Relaxed structures: C14H20CuF12N2O2

Hydrostatic pressure was applied to C14H20CuF12N2O2. The atoms and the lattice relaxed at each pressure.

C14H20CuF12N2O2 (P2/c), spin-polarized, relaxed in HSE06+D3 (VASP):
{"group": "P2/c", "cell": {"a": 11.827, "b": 6.822, "c": 13.982, "beta": 120.19}, "sites": [["C", "4g", 0.1004, 0.0281, 0.6502], ["C", "4g", 0.2077, 0.3628, 0.4452], ["C", "4g", 0.231, 0.4138, 0.9451], ["C", "4g", 0.2741, 0.1902, 0.8179], ["C", "4g", 0.3066, 0.3817, 0.8823], ["C", "4g", 0.318, 0.3425, 0.066], ["C", "4g", 0.3803, 0.1401, 0.791], ["Cu", "2e", 0, 0.2802, 0.75], ["F", "4g", 0.1237, 0.303, 0.3411], ["F", "4g", 0.1541, 0.3119, 0.5065], ["F", "4g", 0.2595, 0.3619, 0.1269], ["F", "4g", 0.3173, 0.2543, 0.4811], ["F", "4g", 0.3458, 0.151, 0.0671], ["F", "4g", 0.4336, 0.4375, 0.1213], ["H", "4g", 0.0001, 0.0492, 0.584], ["H", "4g", 0.1038, 0.0945, 0.2014], ["H", "4g", 0.1459, 0.3173, 0.6697], ["H", "4g", 0.1613, 0.0064, 0.1145], ["H", "4g", 0.2665, 0.0725, 0.8672], ["H", "4g", 0.286, 0.4974, 0.3244], ["H", "4g", 0.3626, 0.0001, 0.2486], ["H", "4g", 0.3873, 0.253, 0.7387], ["H", "4g", 0.4115, 0.388, 0.9402], ["H", "4g", 0.4747, 0.1308, 0.8668], ["N", "4g", 0.1435, 0.2074, 0.7178], ["O", "4g", 0.1147, 0.3196, 0.9037]]}

C14H20CuF12N2O2 (P2/c), spin-polarized, relaxed in LDA (CP2K):
{"group": "P2/c", "cell": {"a": 11.604, "b": 6.619, "c": 13.669, "beta": 120.24}, "sites": [["C", "4g", 0.0986, 0.0244, 0.6483], ["C", "4g", 0.206, 0.3561, 0.4467], ["C", "4g", 0.2327, 0.4165, 0.9479], ["C", "4g", 0.2767, 0.1909, 0.8181], ["C", "4g", 0.3095, 0.3865, 0.8839], ["C", "4g", 0.3227, 0.3477, 0.071], ["C", "4g", 0.3824, 0.1425, 0.788], ["Cu", "2e", 0, 0.2789, 0.75], ["F", "4g", 0.1188, 0.2979, 0.3399], ["F", "4g", 0.1517, 0.3058, 0.5101], ["F", "4g", 0.263, 0.366, 0.1335], ["F", "4g", 0.3166, 0.2408, 0.4825], ["F", "4g", 0.3543, 0.1514, 0.0733], ["F", "4g", 0.4388, 0.4513, 0.1262], ["H", "4g", 0.0045, 0.0481, 0.9202], ["H", "4g", 0.1009, 0.1022, 0.2011], ["H", "4g", 0.1446, 0.3242, 0.6668], ["H", "4g", 0.161, 0.0141, 0.1115], ["H", "4g", 0.2697, 0.0678, 0.8692], ["H", "4g", 0.2884, 0.4873, 0.3246], ["H", "4g", 0.3621, 0.0003, 0.7407], ["H", "4g", 0.3896, 0.2635, 0.7361], ["H", "4g", 0.4176, 0.3939, 0.9436], ["H", "4g", 0.4808, 0.1281, 0.8647], ["N", "4g", 0.1436, 0.2084, 0.7169], ["O", "4g", 0.1162, 0.3142, 0.9075]]}

C14H20CuF12N2O2 (P2/c), at 1.5 GPa, spin-polarized, relaxed in HSE06+D3 (VASP):
{"group": "P2/c", "cell": {"a": 11.582, "b": 6.532, "c": 13.552, "beta": 120.4}, "sites": [["C", "4g", 0.1136, 0.015, 0.6509], ["C", "4g", 0.1851, 0.3647, 0.4483], ["C", "4g", 0.2273, 0.41, 0.9535], ["C", "4g", 0.2815, 0.1868, 0.8279], ["C", "4g", 0.3088, 0.3885, 0.8919], ["C", "4g", 0.321, 0.3508, 0.0801], ["C", "4g", 0.3937, 0.1329, 0.806], ["Cu", "2e", 0, 0.2599, 0.75], ["F", "4g", 0.1052, 0.338, 0.4922], ["F", "4g", 0.1147, 0.3023, 0.3387], ["F", "4g", 0.2648, 0.3801, 0.1452], ["F", "4g", 0.2886, 0.2335, 0.5024], ["F", "4g", 0.3532, 0.1521, 0.0877], ["F", "4g", 0.4373, 0.4554, 0.1308], ["H", "4g", 0.0097, 0.0281, 0.584], ["H", "4g", 0.1253, 0.1176, 0.2035], ["H", "4g", 0.1522, 0.3188, 0.6739], ["H", "4g", 0.1749, 0.0057, 0.1119], ["H", "4g", 0.2718, 0.0661, 0.8789], ["H", "4g", 0.2861, 0.4853, 0.332], ["H", "4g", 0.3808, 0.0189, 0.269], ["H", "4g", 0.4, 0.2427, 0.7484], ["H", "4g", 0.4154, 0.4, 0.9534], ["H", "4g", 0.4888, 0.1343, 0.8861], ["N", "4g", 0.1505, 0.2004, 0.7218], ["O", "4g", 0.116, 0.2917, 0.9112]]}

C14H20CuF12N2O2 (P2/c), at 1.5 GPa, spin-polarized, relaxed in LDA+U (SIESTA):
{"group": "P2/c", "cell": {"a": 11.343, "b": 6.243, "c": 13.22, "beta": 119.99}, "sites": [["C", "4g", 0.1154, 0.0097, 0.6487], ["C", "4g", 0.1731, 0.3555, 0.4516], ["C", "4g", 0.2245, 0.4131, 0.9569], ["C", "4g", 0.2841, 0.1898, 0.8296], ["C", "4g", 0.3088, 0.402, 0.8938], ["C", "4g", 0.3234, 0.3604, 0.0869], ["C", "4g", 0.3986, 0.1314, 0.8069], ["Cu", "2e", 0, 0.2559, 0.75], ["F", "4g", 0.0851, 0.3447, 0.492], ["F", "4g", 0.1052, 0.2872, 0.3396], ["F", "4g", 0.2658, 0.3901, 0.1548], ["F", "4g", 0.2737, 0.2111, 0.5123], ["F", "4g", 0.3623, 0.1541, 0.0978], ["F", "4g", 0.4385, 0.4798, 0.1346], ["H", "4g", 0.0063, 0.0263, 0.578], ["H", "4g", 0.1264, 0.1332, 0.2043], ["H", "4g", 0.1533, 0.3313, 0.6705], ["H", "4g", 0.1808, 0.0137, 0.1079], ["H", "4g", 0.2717, 0.0616, 0.8839], ["H", "4g", 0.2815, 0.4613, 0.3304], ["H", "4g", 0.3858, 0.0347, 0.2706], ["H", "4g", 0.4025, 0.2451, 0.7427], ["H", "4g", 0.4203, 0.4197, 0.9583], ["H", "4g", 0.4993, 0.1394, 0.8899], ["N", "4g", 0.1517, 0.2034, 0.7211], ["O", "4g", 0.1164, 0.2775, 0.9158]]}

C14H20CuF12N2O2 (P2/c), at 1.5 GPa, spin-polarized, relaxed in LDA (CP2K):
{"group": "P2/c", "cell": {"a": 11.371, "b": 6.35, "c": 13.267, "beta": 120.08}, "sites": [["C", "4g", 0.1148, 0.0105, 0.65], ["C", "4g", 0.1782, 0.3603, 0.4504], ["C", "4g", 0.2258, 0.4123, 0.9557], ["C", "4g", 0.2835, 0.1896, 0.8288], ["C", "4g", 0.308, 0.3969, 0.8923], ["C", "4g", 0.3225, 0.3558, 0.0837], ["C", "4g", 0.3963, 0.1363, 0.8051], ["Cu", "2e", 0, 0.2566, 0.75], ["F", "4g", 0.0936, 0.3425, 0.4931], ["F", "4g", 0.1086, 0.2948, 0.3391], ["F", "4g", 0.2659, 0.385, 0.1513], ["F", "4g", 0.2806, 0.2209, 0.5083], ["F", "4g", 0.3582, 0.1525, 0.0926], ["F", "4g", 0.439, 0.4683, 0.133], ["H", "4g", 0.0081, 0.0238, 0.5814], ["H", "4g", 0.1268, 0.1271, 0.2041], ["H", "4g", 0.1511, 0.3251, 0.6714], ["H", "4g", 0.1777, 0.011, 0.1094], ["H", "4g", 0.2738, 0.065, 0.882], ["H", "4g", 0.2815, 0.4728, 0.3298], ["H", "4g", 0.3832, 0.0207, 0.2665], ["H", "4g", 0.4015, 0.2503, 0.7451], ["H", "4g", 0.4172, 0.4148, 0.9543], ["H", "4g", 0.4949, 0.1387, 0.8861], ["N", "4g", 0.1511, 0.2007, 0.7214], ["O", "4g", 0.1161, 0.2837, 0.9147]]}
